Relaxed structures: Au2Al

Films of Au2Al with (001) faces were cut to different thicknesses. Each has the bulk's composition, and bare surfaces. The in-plane lattice was held at the bulk's, and all atoms relaxed.

Au2Al (Pnma), relaxed in r2SCAN:
{"group": "Pnma", "cell": {"a": 6.821, "b": 3.249, "c": 8.928}, "sites": [["Al", "4c", 0.1338, 0.25, 0.2773], ["Au", "4c", 0.0846, 0.25, 0.8844], ["Au", "4c", 0.1495, 0.25, 0.5761]]}

The (001) surface of Au2Al (Pnma), 4.4 Å film, relaxed in r2SCAN:
6
Lattice="6.8209 0 0 0 3.2492 0 0 0 16.0632" pbc="T T F"
Au 1.081 0.812 6.656
Au 3.941 0.812 6.656
Al 5.921 2.437 7.608
Al 2.511 2.437 8.456
Au 0.53 0.812 9.408
Au 4.491 0.812 9.408

The (001) surface of Au2Al (Pnma), 4.4 Å film, relaxed in PBEsol:
6
Lattice="6.7801 0 0 0 3.2389 0 0 0 16.0632" pbc="T T F"
Au 1.084 0.81 6.663
Au 3.907 0.81 6.663
Al 5.886 2.429 7.594
Al 2.496 2.429 8.47
Au 0.517 0.81 9.401
Au 4.474 0.81 9.4

The (001) surface of Au2Al (Pnma), 8.9 Å film, relaxed in r2SCAN:
12
Lattice="6.8209 0 0 0 3.2492 0 0 0 20.493" pbc="T T F"
Au 2.249 0.812 6.554
Au 5.086 0.812 6.959
Al 0.274 2.437 6.966
Al 3.461 2.437 8.183
Au 0.428 0.812 9.058
Au 4.579 0.812 10.008
Au 2.242 2.437 10.485
Au 6.393 2.437 11.435
Al 3.36 0.812 12.31
Al 6.547 0.812 13.527
Au 1.735 2.437 13.534
Au 4.572 2.437 13.939

The (001) surface of Au2Al (Pnma), 8.9 Å film, relaxed in PBEsol:
12
Lattice="6.7801 0 0 0 3.2389 0 0 0 20.493" pbc="T T F"
Au 2.172 0.81 6.525
Au 4.981 0.81 7.03
Al 0.204 2.429 6.993
Al 3.296 2.429 8.205
Au 0.451 0.81 9.081
Au 4.548 0.81 9.955
Au 2.232 2.429 10.538
Au 6.329 2.429 11.412
Al 3.484 0.81 12.288
Al 6.576 0.81 13.5
Au 1.799 2.429 13.463
Au 4.608 2.429 13.968

The (001) surface of Au2Al (Pnma), 13.3 Å film, relaxed in r2SCAN:
18
Lattice="6.8209 0 0 0 3.2492 0 0 0 24.9228" pbc="T T F"
Au 1.564 0.812 6.423
Au 4.394 0.812 6.891
Al 6.406 2.437 7.051
Al 2.562 2.437 8.216
Au 0.228 0.812 9.083
Au 4.127 0.812 9.719
Au 2.034 2.437 10.859
Au 5.98 2.437 11.249
Al 4.109 0.812 12.319
Al 0.699 0.812 12.604
Au 2.569 2.437 13.674
Au 5.445 2.437 14.064
Au 0.717 0.812 15.204
Au 3.638 0.812 15.84
Al 5.972 2.437 16.706
Al 2.996 2.437 17.872
Au 0.984 0.812 18.032
Au 4.974 0.812 18.499

The (001) surface of Au2Al (Pnma), 13.3 Å film, relaxed in PBEsol:
18
Lattice="6.7801 0 0 0 3.2389 0 0 0 24.9228" pbc="T T F"
Au 1.447 0.81 6.507
Au 4.26 0.81 6.862
Al 6.253 2.429 7.206
Al 2.548 2.429 8.248
Au 0.295 0.81 9.172
Au 4.188 0.81 9.686
Au 2.112 2.429 10.876
Au 5.994 2.429 11.259
Al 4.122 0.81 12.293
Al 0.732 0.81 12.63
Au 2.604 2.429 13.664
Au 5.502 2.429 14.047
Au 0.797 0.81 15.237
Au 3.685 0.81 15.751
Al 5.938 2.429 16.675
Al 2.863 2.429 17.717
Au 0.869 0.81 18.061
Au 4.837 0.81 18.416

The (001) surface of Au2Al (Pnma), 17.7 Å film, relaxed in r2SCAN:
24
Lattice="6.8209 0 0 0 3.2492 0 0 0 29.3527" pbc="T T F"
Au 1.783 0.812 6.382
Au 4.61 0.812 6.881
Al 6.624 2.437 7.016
Al 2.734 2.437 8.207
Au 0.457 0.812 9.05
Au 4.305 0.812 9.694
Au 2.218 2.437 10.87
Au 6.183 2.437 11.186
Al 4.351 0.812 12.298
Al 0.868 0.812 12.661
Au 2.808 2.437 13.631
Au 5.813 2.437 13.999
Au 1.008 0.812 15.353
Au 4.013 0.812 15.721
Al 5.953 2.437 16.691
Al 2.47 2.437 17.055
Au 0.638 0.812 18.166
Au 4.603 0.812 18.482
Au 2.516 2.437 19.659
Au 6.364 2.437 20.302
Al 4.086 0.812 21.145
Al 0.197 0.812 22.337
Au 2.211 2.437 22.472
Au 5.038 2.437 22.971

The (001) surface of Au2Al (Pnma), 17.7 Å film, relaxed in PBEsol:
24
Lattice="6.7801 0 0 0 3.2389 0 0 0 29.3527" pbc="T T F"
Au 1.642 0.81 6.492
Au 4.451 0.81 6.859
Al 6.446 2.429 7.193
Al 2.719 2.429 8.251
Au 0.49 0.81 9.157
Au 4.355 0.81 9.678
Au 2.283 2.429 10.897
Au 6.175 2.429 11.229
Al 4.305 0.81 12.287
Al 0.884 0.81 12.675
Au 2.784 2.429 13.664
Au 5.776 2.429 14.002
Au 1.004 0.81 15.35
Au 3.996 0.81 15.689
Al 5.896 2.429 16.677
Al 2.475 2.429 17.065
Au 0.606 0.81 18.124
Au 4.497 0.81 18.456
Au 2.425 2.429 19.674
Au 6.291 2.429 20.196
Al 4.061 0.81 21.102
Al 0.335 0.81 22.16
Au 2.329 2.429 22.494
Au 5.138 2.429 22.86
